Monoclinic Hf4SSe6Te from first principles

The starting structure is that of HfSe2 (P-3m1), with 1/8 of the Se replaced by Te and 1/8 of the Se replaced by S in one ordered arrangement.

PBE+D3(BJ): plane-wave DFT (VASP), gave the structure
PET-MAD-S 1.6+D3(BJ): machine-learned potential, relaxed for itself

Computing times, on virtual CPUs of a shared server
Method | k-points | One run
PBE+D3(BJ) (VASP) | 4×7×2 | 3.7 min on 1 CPU
SCAN (VASP) | 4×7×2 | 5.9 min on 2 CPUs
PBE0 (VASP) | 2×4×1 | 6 min on 2 CPUs
PET-MAD-S 1.6+D3(BJ) | n/a | under 1 s on 1 CPU
One run is the wall time to compute the 12-atom cell from scratch, at fixed geometry with those k-points, plus any analysis of its bands, orbitals and charges, which differs between methods.

The formation energy's elemental references include the S8 molecule. A review of the runs doubts the band gap from PBE0 (VASP), as the run may have ended in a false, metastable or unconverged electronic or spin state.

Formation energy (eV/atom): PBE+D3(BJ) gives −1.310, PET-MAD-S 1.6+D3(BJ) gives −1.521
Volume per atom (Å³): PBE+D3(BJ) gives 24.52, PET-MAD-S 1.6+D3(BJ) gives 25.49
Bulk modulus (GPa): PET-MAD-S 1.6+D3(BJ) gives 32

It has no band gap in PBE+D3(BJ).

At 0 K, PET-MAD-S 1.6+D3(BJ) finds no imaginary vibration in a supercell of 48 atoms.

The crystal is monoclinic (Pm). Its primitive cell in POSCAR format:
Hf4SSe6Te
1.0
6.4254 0 0.0042
0 3.715 0
-0.007 0 12.3244
S Se Te Hf
1 6 1 4
Direct
0.1653 0.5 0.8806
0.3312 0 0.6352
0.336 0 0.1229
0.8361 0.5 0.6365
0.6676 0 0.8647
0.8311 0.5 0.1225
0.6653 0 0.3787
0.1681 0.5 0.3555
0.0025 0 0.9931
0.9959 0 0.5094
0.4969 0.5 0.9924
0.5041 0.5 0.5085